Relaxed structures: Mo3S4Se2

In a sheet of Mo3S4Se2, every Mo atom was replaced by Nb, Sn or Re. Each began in the structure of Mo3S4Se2, and the atoms and the in-plane lattice relaxed within its symmetry.

A sheet of Sn3S4Se2, held on the lattice of Mo3S4Se2, relaxed in PBEsol (VASP):
9
Lattice="-1.5911 -8.2601 0 3.1823 0 0 0 0 16.29" pbc="T T F"
S 1.591 -1.071 4.722
S 1.591 -6.158 6.137
Sn 0 -0.463 6.385
S 0 -3.094 7.478
Sn 0 -5.694 8.038
S 1.591 -0.093 8.936
Sn 1.591 -2.639 9.391
Se 1.591 -7.694 10.647
Se 0 -3.38 11.244
